Relaxed structures: VSe2

The amount of Pb in VSe2 was varied, by putting it in place of one V atom in cells of 27 and 12 atoms. In each cell the atoms and the lattice relaxed.

Pb substituting for V in VSe2 (P-3m1), 11.1% Pb, spin-polarized, relaxed in rVV10:
{"group": "R3m", "cell": {"a": 10.542, "c": 18.159}, "sites": [["Pb", "3a", 0, 0, 0.9799], ["Se", "9b", 0.0623, 0.5312, 0.5828], ["Se", "9b", 0.1071, 0.2141, 0.5756], ["Se", "9b", 0.1093, 0.2187, 0.2528], ["Se", "9b", 0.2108, 0.4217, 0.748], ["Se", "9b", 0.2117, 0.1059, 0.76], ["Se", "9b", 0.2178, 0.4356, 0.0807], ["V", "3a", 0, 0, 0.3494], ["V", "3a", 0, 0, 0.6678], ["V", "18c", 0.0361, 0.3627, 0.3333]]}

Pb substituting for V in VSe2 (P-3m1), 25% Pb, spin-polarized, relaxed in rVV10:
{"group": "P3m1", "cell": {"a": 7.499, "c": 5.754}, "sites": [["Pb", "1a", 0, 0, 0.0506], ["Se", "1b", "1/3", "2/3", 0.7689], ["Se", "1c", "2/3", "1/3", 0.2655], ["Se", "3d", 0.1927, 0.3854, 0.2474], ["Se", "3d", 0.3539, 0.1769, 0.7295], ["V", "3d", 0.5185, 0.0371, 0.9859]]}
